Relaxed structures: ZnS

A uniaxial stress strained ZnS along [0001]. Positive strain is tensile. The atoms and the rest of the lattice relaxed, so that the only stress is the imposed one.

ZnS (P63mc), +0.8% uniaxial strain along [0001], relaxed in PBEsol (Quantum ESPRESSO):
{"group": "P6_3mc", "cell": {"a": 3.771, "c": 6.252}, "sites": [["S", "2b", "1/3", "2/3", 0.3737], ["Zn", "2b", "1/3", "2/3", 0.0013]]}

ZnS (P63mc), +0.8% uniaxial strain along [0001], relaxed in PBE (GPAW):
{"group": "P6_3mc", "cell": {"a": 3.838, "c": 6.356}, "sites": [["S", "2b", "1/3", "2/3", 0.3739], ["Zn", "2b", "1/3", "2/3", 0.0011]]}

ZnS (P63mc), +0.8% uniaxial strain along [0001], relaxed in LDA (SIESTA):
{"group": "P6_3mc", "cell": {"a": 3.757, "c": 6.229}, "sites": [["S", "2b", "1/3", "2/3", 0.3736], ["Zn", "2b", "1/3", "2/3", 0.0014]]}

ZnS (P63mc), +1.6% uniaxial strain along [0001], relaxed in PBEsol (Quantum ESPRESSO):
{"group": "P6_3mc", "cell": {"a": 3.764, "c": 6.301}, "sites": [["S", "2b", "1/3", "2/3", 0.3728], ["Zn", "2b", "1/3", "2/3", 0.0022]]}

ZnS (P63mc), +1.6% uniaxial strain along [0001], relaxed in PBE (GPAW):
{"group": "P6_3mc", "cell": {"a": 3.831, "c": 6.407}, "sites": [["S", "2b", "1/3", "2/3", 0.3732], ["Zn", "2b", "1/3", "2/3", 0.0018]]}

ZnS (P63mc), +1.6% uniaxial strain along [0001], relaxed in LDA (SIESTA):
{"group": "P6_3mc", "cell": {"a": 3.75, "c": 6.278}, "sites": [["S", "2b", "1/3", "2/3", 0.3727], ["Zn", "2b", "1/3", "2/3", 0.0023]]}

ZnS (P63mc), +2.4% uniaxial strain along [0001], relaxed in PBEsol (Quantum ESPRESSO):
{"group": "P6_3mc", "cell": {"a": 3.757, "c": 6.351}, "sites": [["S", "2b", "1/3", "2/3", 0.3721], ["Zn", "2b", "1/3", "2/3", 0.0029]]}

ZnS (P63mc), +2.4% uniaxial strain along [0001], relaxed in LDA (SIESTA):
{"group": "P6_3mc", "cell": {"a": 3.743, "c": 6.328}, "sites": [["S", "2b", "1/3", "2/3", 0.3719], ["Zn", "2b", "1/3", "2/3", 0.0031]]}

ZnS (P63mc), +2.4% uniaxial strain along [0001], other dimensions held, relaxed in PBEsol (Quantum ESPRESSO):
{"group": "P6_3mc", "cell": {"a": 3.778, "c": 6.351}, "sites": [["S", "2b", "1/3", "2/3", 0.3726], ["Zn", "2b", "1/3", "2/3", 0.0024]]}

ZnS (P63mc), +2.4% uniaxial strain along [0001], other dimensions held, relaxed in LDA (SIESTA):
{"group": "P6_3mc", "cell": {"a": 3.765, "c": 6.328}, "sites": [["S", "2b", "1/3", "2/3", 0.3725], ["Zn", "2b", "1/3", "2/3", 0.0025]]}
